Relaxed structures: RuO2

Biaxial strain was applied to RuO2 in the (001) plane. Positive strain is tensile. The atoms and the rest of the lattice relaxed, so that the only stress is the imposed one.

RuO2 (P42/mnm), -1% biaxial strain in the (001) plane, relaxed in PBEsol (VASP):
{"group": "P4_2/mnm", "cell": {"a": 4.421, "c": 3.117}, "sites": [["O", "4f", 0.1928, 0.8072, 0.5], ["Ru", "2a", 0, 0, 0]]}

RuO2 (P42/mnm), +2% biaxial strain in the (001) plane, other dimensions held, relaxed in PBEsol (VASP):
{"group": "P4_2/mnm", "cell": {"a": 4.555, "c": 3.094}, "sites": [["O", "4f", 0.1946, 0.8054, 0.5], ["Ru", "2a", 0, 0, 0]]}
